Relaxed structures: K2HZnSbS4

In K2HZnSbS4, one K atom in 8 (9-fold site) was replaced by Sr or Ba. All runs used one cell of 36 atoms, in which the atoms and the lattice relaxed.

K2HZnSbS4 (P-1), relaxed in r2SCAN (our DFT code):
{"group": "P-1", "cell": {"a": 7.1, "b": 7.383, "c": 8.703, "alpha": 78.19, "beta": 89.05, "gamma": 86.51}, "sites": [["H", "2i", 0.4008, 0.6328, 0.9066], ["K", "2i", 0.2049, 0.1541, 0.0562], ["K", "2i", 0.2679, 0.8864, 0.5827], ["S", "2i", 0.0061, 0.8048, 0.2947], ["S", "2i", 0.2192, 0.6132, 0.95], ["S", "2i", 0.304, 0.3215, 0.3589], ["S", "2i", 0.4958, 0.1804, 0.7573], ["Sb", "2i", 0.2525, 0.3949, 0.6187], ["Zn", "2i", 0.2615, 0.6241, 0.2146]]}

K2HZnSbS4 (P-1), relaxed in PBEsol (our DFT code):
{"group": "P-1", "cell": {"a": 7.039, "b": 7.328, "c": 8.491, "alpha": 78.72, "beta": 88.75, "gamma": 86.53}, "sites": [["H", "2i", 0.3987, 0.6295, 0.8916], ["K", "2i", 0.2013, 0.1532, 0.0581], ["K", "2i", 0.2671, 0.895, 0.5788], ["S", "2i", 0.007, 0.7962, 0.2996], ["S", "2i", 0.2145, 0.6073, 0.9407], ["S", "2i", 0.3226, 0.3231, 0.3549], ["S", "2i", 0.4959, 0.1795, 0.7636], ["Sb", "2i", 0.2592, 0.4037, 0.6204], ["Zn", "2i", 0.2627, 0.6223, 0.2091]]}

K2HZnSbS4 (P-1), relaxed in BEEF-vdW (VASP):
{"group": "P-1", "cell": {"a": 7.216, "b": 7.542, "c": 8.858, "alpha": 78.15, "beta": 89.3, "gamma": 86.65}, "sites": [["H", "2i", 0.3968, 0.64, 0.9131], ["K", "2i", 0.2051, 0.1572, 0.0568], ["K", "2i", 0.2685, 0.8831, 0.5835], ["S", "2i", 0.0062, 0.8088, 0.2969], ["S", "2i", 0.2188, 0.6165, 0.9535], ["S", "2i", 0.3046, 0.3266, 0.361], ["S", "2i", 0.493, 0.1769, 0.7572], ["Sb", "2i", 0.2511, 0.391, 0.6207], ["Zn", "2i", 0.2621, 0.6284, 0.218]]}

K2HZnSbS4 (P-1), relaxed in r2SCAN+D4 (our DFT code):
{"group": "P-1", "cell": {"a": 7.064, "b": 7.316, "c": 8.637, "alpha": 78.16, "beta": 89.09, "gamma": 86.67}, "sites": [["H", "2i", 0.4004, 0.635, 0.9023], ["K", "2i", 0.2044, 0.1525, 0.0558], ["K", "2i", 0.2674, 0.888, 0.5817], ["S", "2i", 0.0067, 0.8044, 0.2948], ["S", "2i", 0.218, 0.6139, 0.946], ["S", "2i", 0.305, 0.3189, 0.3575], ["S", "2i", 0.4957, 0.1793, 0.7588], ["Sb", "2i", 0.2535, 0.3966, 0.6181], ["Zn", "2i", 0.2613, 0.6231, 0.2124]]}

K2HZnSbS4 (P-1), relaxed in HSE06 (our DFT code):
{"group": "P-1", "cell": {"a": 7.13, "b": 7.475, "c": 8.757, "alpha": 78.25, "beta": 88.94, "gamma": 86.38}, "sites": [["H", "2i", 0.3995, 0.6303, 0.9103], ["K", "2i", 0.2047, 0.1577, 0.0574], ["K", "2i", 0.2675, 0.8831, 0.5842], ["S", "2i", 0.0045, 0.8051, 0.2964], ["S", "2i", 0.2192, 0.6105, 0.9541], ["S", "2i", 0.3062, 0.3248, 0.3619], ["S", "2i", 0.4942, 0.1809, 0.7563], ["Sb", "2i", 0.2522, 0.392, 0.62], ["Zn", "2i", 0.262, 0.6251, 0.2174]]}

Sr substituting for K (9-fold site) in K2HZnSbS4 (P-1), 1 in 8, relaxed in r2SCAN (our DFT code):
36
Lattice="-6.6863 7.2468 -0.0254 -0.2054 -5.5008 8.444 7.4964 7.2194 0.1018" pbc="T T T"
K -5.119 8.461 0.327
S -1.354 2.759 0.4
K 1.842 8.356 0.455
S -1.054 10.121 0.541
H -2.636 2.605 0.78
H -2.351 10.093 0.901
Zn -4.937 4.842 1.704
Zn 2.043 4.957 1.903
S -3.179 6.372 2.082
S 3.905 6.422 2.293
S 0.037 -0.978 2.495
S 0.44 6.414 2.729
S 2.299 2.924 3.035
S 2.743 9.996 2.955
Sb 5.581 5.001 3.353
K -1.595 1.562 3.479
Sb -1.749 5 3.489
K -1.413 8.771 3.583
Sr 2.33 7.483 4.905
K 1.961 0.215 4.962
Sb -4.699 4 4.971
Sb 2.076 3.961 5.226
S -2.21 -1.174 5.447
S -1.699 6.163 5.623
S 0.652 9.796 5.907
S 0.163 2.682 6
S -3.303 2.517 6.3
S 3.714 2.62 6.412
Zn 5.63 3.985 6.664
Zn -1.559 4.113 6.732
H 2.889 -0.895 7.717
H 3.38 5.945 7.709
S 2.073 6.17 7.944
S 1.598 -1.04 8.065
K -1.316 0.48 8.124
K 5.705 0.68 8.156

Sr substituting for K (9-fold site) in K2HZnSbS4 (P-1), 1 in 8, relaxed in PBEsol (our DFT code):
36
Lattice="-6.6087 7.1545 -0.0883 -0.1902 -5.4928 8.2816 7.4625 7.1755 0.0907" pbc="T T T"
K -5.072 8.355 0.273
K 1.819 8.271 0.395
S -1.315 2.769 0.455
S -0.977 10.085 0.547
H -2.607 2.657 0.878
H -2.273 10.008 0.971
Zn -4.861 4.721 1.587
Zn 2.086 4.885 1.777
S -3.134 6.262 1.959
S 3.904 6.36 2.191
S 0.059 -1.05 2.516
S 0.486 6.298 2.66
S 2.856 9.851 2.818
S 2.43 2.882 2.908
Sb 5.526 4.883 3.277
K -1.583 1.466 3.416
Sb -1.716 4.876 3.377
K -1.344 8.615 3.484
Sr 2.376 7.429 4.739
K 1.976 0.242 4.823
Sb -4.618 3.961 4.829
Sb 2.129 3.97 5.083
S -2.296 -1.184 5.365
S -1.734 6.095 5.495
S 0.699 9.732 5.695
S 0.18 2.683 5.79
S -3.239 2.459 6.172
S 3.717 2.58 6.298
Zn 5.59 3.961 6.572
Zn -1.526 4.064 6.597
H 2.9 -0.996 7.401
H 3.37 5.88 7.359
S 2.05 6.029 7.677
S 1.601 -1.122 7.802
K -1.243 0.418 7.92
K 5.729 0.677 8.007

Sr substituting for K (9-fold site) in K2HZnSbS4 (P-1), 1 in 8, relaxed in BEEF-vdW (VASP):
36
Lattice="-6.8068 7.4002 -0.0114 -0.2284 -5.6183 8.582 7.6259 7.3672 0.082" pbc="T T T"
K -5.2 8.65 0.332
S -1.375 2.801 0.393
K 1.873 8.537 0.457
S -1.072 10.304 0.533
H -2.655 2.604 0.741
H -2.372 10.248 0.861
Zn -5.035 4.963 1.758
Zn 2.077 5.084 1.958
S -3.241 6.512 2.136
S 3.983 6.576 2.325
S 0.03 -0.984 2.55
S 0.457 6.569 2.794
S 2.788 10.223 2.999
S 2.342 3.015 3.097
Sb 5.671 5.122 3.381
K -1.63 1.606 3.531
Sb -1.79 5.116 3.542
K -1.452 8.966 3.642
K 1.973 0.205 5.04
Sr 2.342 7.652 4.955
Sb -4.799 4.062 5.07
Sb 2.098 4.03 5.321
S -2.265 -1.233 5.529
S -1.766 6.265 5.708
S 0.648 9.973 5.991
S 0.155 2.721 6.08
S -3.379 2.553 6.388
S 3.75 2.657 6.509
Zn 5.714 4.038 6.736
Zn -1.592 4.18 6.822
H 2.881 -0.852 7.885
H 3.389 6.114 7.857
S 2.079 6.313 8.072
S 1.597 -1.048 8.217
K -1.374 0.476 8.265
K 5.785 0.669 8.271

Sr substituting for K (9-fold site) in K2HZnSbS4 (P-1), 1 in 8, relaxed in r2SCAN+D4 (our DFT code):
36
Lattice="-6.6557 7.2 -0.0198 -0.2028 -5.4573 8.3839 7.445 7.1571 0.0987" pbc="T T T"
K -5.11 8.392 0.335
S -1.346 2.751 0.43
K 1.823 8.283 0.449
S -1.045 10.058 0.566
H -2.63 2.598 0.806
H -2.341 10.005 0.929
Zn -4.917 4.803 1.684
Zn 2.023 4.905 1.865
S -3.167 6.335 2.054
S 3.874 6.37 2.263
S 0.042 -0.969 2.483
S 0.428 6.364 2.695
S 2.714 9.906 2.935
S 2.278 2.88 2.999
Sb 5.537 4.949 3.334
K -1.593 1.544 3.466
Sb -1.746 4.957 3.461
K -1.417 8.703 3.562
K 1.949 0.215 4.919
Sb -4.68 3.988 4.946
Sr 2.302 7.427 4.875
Sb 2.058 3.934 5.182
S -2.2 -1.138 5.42
S -1.681 6.136 5.589
S 0.626 9.729 5.871
S 0.15 2.658 5.956
S -3.296 2.502 6.281
S 3.687 2.595 6.374
Zn 5.589 3.967 6.635
Zn -1.555 4.094 6.702
H 2.877 -0.899 7.629
H 3.342 5.909 7.628
S 2.032 6.111 7.868
S 1.583 -1.044 7.971
K -1.303 0.494 8.065
K 5.67 0.681 8.104

Sr substituting for K (9-fold site) in K2HZnSbS4 (P-1), 1 in 8, relaxed in HSE06 (our DFT code):
36
Lattice="-6.7117 7.3123 -0.0467 -0.1861 -5.5567 8.4837 7.533 7.2918 0.1196" pbc="T T T"
K -5.13 8.563 0.291
S -1.354 2.786 0.372
K 1.835 8.442 0.47
S -1.055 10.221 0.525
H -2.63 2.617 0.759
H -2.345 10.187 0.897
Zn -4.951 4.888 1.698
Zn 2.06 5.007 1.941
S -3.187 6.424 2.115
S 3.933 6.488 2.331
S 0.023 -0.991 2.499
S 0.443 6.456 2.782
S 2.784 10.101 2.967
S 2.35 2.97 3.08
Sb 5.607 5.067 3.371
K -1.571 1.596 3.481
Sb -1.763 5.057 3.515
K -1.386 8.867 3.596
Sr 2.36 7.547 4.919
K 1.966 0.203 4.996
Sb -4.687 4.014 4.961
Sb 2.115 3.994 5.263
S -2.219 -1.208 5.444
S -1.734 6.201 5.645
S 0.706 9.899 5.917
S 0.201 2.718 6.021
S -3.294 2.537 6.283
S 3.743 2.651 6.446
Zn 5.679 4.016 6.687
Zn -1.546 4.143 6.751
H 3.419 5.986 7.741
H 2.897 -0.903 7.771
S 2.12 6.237 7.983
S 1.613 -1.053 8.138
K -1.317 0.446 8.169
K 5.746 0.677 8.196

Ba substituting for K (9-fold site) in K2HZnSbS4 (P-1), 1 in 8, relaxed in r2SCAN (our DFT code):
36
Lattice="-6.7174 7.3537 -0.0035 -0.1859 -5.5406 8.4644 7.4635 7.266 0.1153" pbc="T T T"
S -1.406 2.817 0.417
K -5.183 8.602 0.37
K 1.837 8.457 0.481
S -1.061 10.276 0.551
H -2.69 2.695 0.798
H -2.361 10.2 0.888
Zn -4.984 4.941 1.766
Zn 2.015 4.979 1.893
S -3.22 6.467 2.122
S 3.874 6.447 2.276
S 0.025 -0.964 2.505
S 0.363 6.442 2.613
S 2.265 2.945 3.043
S 2.679 10.15 3.022
Sb 5.544 5.053 3.379
K -1.618 1.599 3.5
Sb -1.768 5.068 3.482
K -1.431 8.896 3.575
K 1.986 0.205 4.989
Sb -4.708 4.102 5.031
Ba 2.22 7.532 4.995
Sb 2.048 3.943 5.25
S -2.204 -1.168 5.464
S -1.567 6.24 5.617
S 0.143 2.676 6.045
S 0.58 9.991 5.996
S -3.308 2.642 6.379
S 3.712 2.629 6.419
Zn 5.587 4.052 6.713
Zn -1.525 4.193 6.76
H 2.935 -0.988 7.764
H 3.328 6.025 7.813
S 1.628 -1.078 8.072
K -1.334 0.491 8.144
S 2.014 6.187 8.061
K 5.672 0.678 8.18

Ba substituting for K (9-fold site) in K2HZnSbS4 (P-1), 1 in 8, relaxed in PBEsol (our DFT code):
36
Lattice="-6.6315 7.2596 -0.0726 -0.173 -5.5398 8.3034 7.4299 7.2283 0.0998" pbc="T T T"
K -5.119 8.492 0.304
K 1.816 8.373 0.418
S -1.356 2.83 0.469
S -0.991 10.234 0.549
H -2.65 2.739 0.893
H -2.297 10.155 0.937
Zn -4.899 4.819 1.637
Zn 2.059 4.912 1.775
S -3.165 6.355 1.983
S 3.875 6.39 2.176
S 0.05 -1.032 2.521
S 0.412 6.33 2.555
S 2.396 2.906 2.92
S 2.797 10.008 2.868
Sb 5.497 4.942 3.299
K -1.603 1.505 3.433
Sb -1.732 4.946 3.363
K -1.362 8.741 3.466
Ba 2.277 7.482 4.823
K 2.003 0.225 4.854
Sb -4.626 4.051 4.879
Sb 2.101 3.953 5.109
S -2.279 -1.19 5.384
S -1.624 6.17 5.484
S 0.162 2.678 5.836
S 0.63 9.912 5.764
S -3.24 2.567 6.231
S 3.715 2.592 6.31
Zn 5.553 4.022 6.616
Zn -1.5 4.141 6.616
H 2.948 -1.065 7.458
H 3.323 5.919 7.459
S 1.635 -1.166 7.816
S 2.001 6.038 7.779
K -1.253 0.427 7.937
K 5.701 0.667 8.029

Ba substituting for K (9-fold site) in K2HZnSbS4 (P-1), 1 in 8, relaxed in BEEF-vdW (VASP):
36
Lattice="-6.8346 7.4924 0.0147 -0.2112 -5.6443 8.5977 7.5959 7.4053 0.0999" pbc="T T T"
S -1.421 2.858 0.408
K -5.261 8.771 0.379
K 1.866 8.634 0.489
S -1.079 10.435 0.544
H -2.703 2.682 0.761
H -2.379 10.331 0.858
Zn -5.077 5.054 1.824
Zn 2.041 5.096 1.944
S -3.279 6.602 2.18
S 3.949 6.595 2.312
S 0.018 -0.966 2.558
S 0.379 6.59 2.683
S 2.308 3.033 3.108
S 2.728 10.357 3.074
Sb 5.636 5.172 3.408
Sb -1.804 5.181 3.537
K -1.651 1.643 3.552
K -1.468 9.08 3.648
K 1.999 0.201 5.066
Sb -4.807 4.157 5.13
Ba 2.255 7.685 5.056
Sb 2.068 4.017 5.345
S -2.26 -1.217 5.541
S -1.635 6.335 5.705
S 0.137 2.717 6.123
S 0.575 10.145 6.083
S -3.385 2.665 6.465
S 3.742 2.672 6.521
Zn 5.673 4.101 6.782
Zn -1.568 4.247 6.846
H 2.928 -0.935 7.927
H 3.352 6.189 7.973
S 1.626 -1.08 8.216
S 2.035 6.339 8.19
K -1.386 0.497 8.287
K 5.752 0.674 8.297

Ba substituting for K (9-fold site) in K2HZnSbS4 (P-1), 1 in 8, relaxed in r2SCAN+D4 (our DFT code):
36
Lattice="-6.6846 7.3036 -0.0009 -0.1843 -5.4992 8.4106 7.4156 7.2059 0.1112" pbc="T T T"
S -1.395 2.808 0.444
K -5.166 8.529 0.375
K 1.822 8.385 0.471
S -1.05 10.208 0.571
H -2.681 2.685 0.823
H -2.35 10.114 0.911
Zn -4.961 4.901 1.747
Zn 1.999 4.927 1.859
S -3.204 6.426 2.093
S 3.846 6.398 2.247
S 0.03 -0.955 2.497
S 0.356 6.391 2.584
S 2.253 2.901 3.01
S 2.655 10.058 2.999
Sb 5.503 5.002 3.361
K -1.616 1.58 3.485
Sb -1.761 5.024 3.456
K -1.43 8.822 3.56
K 1.975 0.209 4.945
Sb -4.686 4.086 5.006
Ba 2.195 7.479 4.959
Sb 2.034 3.915 5.209
S -2.198 -1.137 5.439
S -1.552 6.211 5.584
S 0.131 2.651 6.002
S 0.559 9.921 5.959
S -3.299 2.624 6.36
S 3.687 2.601 6.387
Zn 5.548 4.032 6.687
Zn -1.52 4.172 6.731
H 2.919 -0.986 7.683
H 3.294 5.983 7.736
S 1.612 -1.081 7.988
S 1.978 6.126 7.992
K -1.327 0.501 8.084
K 5.642 0.677 8.134

Ba substituting for K (9-fold site) in K2HZnSbS4 (P-1), 1 in 8, relaxed in HSE06 (our DFT code):
36
Lattice="-6.7462 7.4201 -0.0207 -0.1657 -5.5912 8.5009 7.4954 7.3311 0.1335" pbc="T T T"
K -5.199 8.703 0.336
S -1.406 2.845 0.389
K 1.825 8.55 0.496
S -1.071 10.374 0.536
H -2.685 2.71 0.777
H -2.367 10.292 0.882
Zn -5.002 4.989 1.765
Zn 2.028 5.026 1.928
S -3.23 6.52 2.157
S 3.896 6.508 2.316
S 0.013 -0.976 2.511
S 0.36 6.486 2.656
S 2.712 10.246 3.04
S 2.302 2.989 3.087
Sb 5.566 5.115 3.399
K -1.592 1.635 3.502
Sb -1.781 5.128 3.508
K -1.419 8.992 3.59
K 1.991 0.194 5.026
Sb -4.698 4.118 5.023
Ba 2.242 7.594 5.015
Sb 2.078 3.976 5.285
S -2.216 -1.198 5.461
S -1.589 6.28 5.635
S 0.622 10.083 6.009
S 0.175 2.71 6.068
S -3.303 2.66 6.36
S 3.732 2.66 6.449
Zn 5.633 4.076 6.732
Zn -1.518 4.223 6.777
H 2.954 -0.998 7.819
H 3.365 6.062 7.856
S 1.652 -1.093 8.138
S 2.056 6.254 8.101
K -1.325 0.466 8.195
K 5.701 0.678 8.224
